Relaxed structures: MoIr

In MoIr, every Ir atom was replaced by Co, Rh or Pt. Each began in the structure of MoIr, and the atoms and the lattice relaxed within its symmetry.

MoIr (P4/mmm), relaxed in optB88-vdW (VASP):
{"group": "P4/mmm", "cell": {"a": 2.769, "c": 3.925}, "sites": [["Ir", "1d", 0.5, 0.5, 0.5], ["Mo", "1a", 0, 0, 0]]}

MoIr (P4/mmm), relaxed in vdW-DF2 (VASP):
{"group": "P4/mmm", "cell": {"a": 2.834, "c": 4.013}, "sites": [["Ir", "1d", 0.5, 0.5, 0.5], ["Mo", "1a", 0, 0, 0]]}

MoCo (P4/mmm), relaxed in optB88-vdW (VASP):
{"group": "P4/mmm", "cell": {"a": 2.642, "c": 3.695}, "sites": [["Co", "1d", 0.5, 0.5, 0.5], ["Mo", "1a", 0, 0, 0]]}

MoCo (P4/mmm), relaxed in vdW-DF2 (VASP):
{"group": "P4/mmm", "cell": {"a": 2.703, "c": 3.78}, "sites": [["Co", "1d", 0.5, 0.5, 0.5], ["Mo", "1a", 0, 0, 0]]}

MoCo (P4/mmm), relaxed in r2SCAN+rVV10 (VASP):
{"group": "P4/mmm", "cell": {"a": 2.623, "c": 3.667}, "sites": [["Co", "1d", 0.5, 0.5, 0.5], ["Mo", "1a", 0, 0, 0]]}

MoRh (P4/mmm), relaxed in optB88-vdW (VASP):
{"group": "P4/mmm", "cell": {"a": 2.742, "c": 3.917}, "sites": [["Mo", "1a", 0, 0, 0], ["Rh", "1d", 0.5, 0.5, 0.5]]}

MoRh (P4/mmm), relaxed in vdW-DF2 (VASP):
{"group": "P4/mmm", "cell": {"a": 2.808, "c": 4.017}, "sites": [["Mo", "1a", 0, 0, 0], ["Rh", "1d", 0.5, 0.5, 0.5]]}

MoRh (P4/mmm), relaxed in HSE12s (our DFT code):
{"group": "P4/mmm", "cell": {"a": 2.704, "c": 3.861}, "sites": [["Mo", "1a", 0, 0, 0], ["Rh", "1d", 0.5, 0.5, 0.5]]}

MoPt (P4/mmm), relaxed in optB88-vdW (VASP):
{"group": "P4/mmm", "cell": {"a": 2.731, "c": 4.143}, "sites": [["Mo", "1a", 0, 0, 0], ["Pt", "1d", 0.5, 0.5, 0.5]]}

MoPt (P4/mmm), relaxed in vdW-DF2 (VASP):
{"group": "P4/mmm", "cell": {"a": 2.805, "c": 4.243}, "sites": [["Mo", "1a", 0, 0, 0], ["Pt", "1d", 0.5, 0.5, 0.5]]}

MoPt (P4/mmm), relaxed in HSE12s (our DFT code):
{"group": "P4/mmm", "cell": {"a": 2.683, "c": 4.127}, "sites": [["Mo", "1a", 0, 0, 0], ["Pt", "1d", 0.5, 0.5, 0.5]]}

MoCo (P4/mmm), held on the lattice of MoIr, spin-polarized, relaxed in r2SCAN (our DFT code):
{"group": "P4/mmm", "cell": {"a": 2.749, "c": 3.903}, "sites": [["Co", "1d", 0.5, 0.5, 0.5], ["Mo", "1a", 0, 0, 0]]}

MoCo (P4/mmm), held on the lattice of MoIr, spin-polarized, relaxed in PBEsol (our DFT code):
{"group": "P4/mmm", "cell": {"a": 2.735, "c": 3.886}, "sites": [["Co", "1d", 0.5, 0.5, 0.5], ["Mo", "1a", 0, 0, 0]]}

MoCo (P4/mmm), held on the lattice of MoIr, spin-polarized, relaxed in optB88-vdW (VASP):
{"group": "P4/mmm", "cell": {"a": 2.769, "c": 3.925}, "sites": [["Co", "1d", 0.5, 0.5, 0.5], ["Mo", "1a", 0, 0, 0]]}

MoCo (P4/mmm), held on the lattice of MoIr, spin-polarized, relaxed in vdW-DF2 (VASP):
{"group": "P4/mmm", "cell": {"a": 2.834, "c": 4.014}, "sites": [["Co", "1d", 0.5, 0.5, 0.5], ["Mo", "1a", 0, 0, 0]]}

MoCo (P4/mmm), held on the lattice of MoIr, spin-polarized, relaxed in r2SCAN+rVV10 (VASP):
{"group": "P4/mmm", "cell": {"a": 2.748, "c": 3.9}, "sites": [["Co", "1d", 0.5, 0.5, 0.5], ["Mo", "1a", 0, 0, 0]]}

MoCo (P4/mmm), held on the lattice of MoIr, spin-polarized, relaxed in HSE06 (our DFT code):
{"group": "P4/mmm", "cell": {"a": 2.738, "c": 3.872}, "sites": [["Co", "1d", 0.5, 0.5, 0.5], ["Mo", "1a", 0, 0, 0]]}

MoCo (P4/mmm), held on the lattice of MoIr, spin-polarized, relaxed in HSE12s (our DFT code):
{"group": "P4/mmm", "cell": {"a": 2.73, "c": 3.864}, "sites": [["Co", "1d", 0.5, 0.5, 0.5], ["Mo", "1a", 0, 0, 0]]}
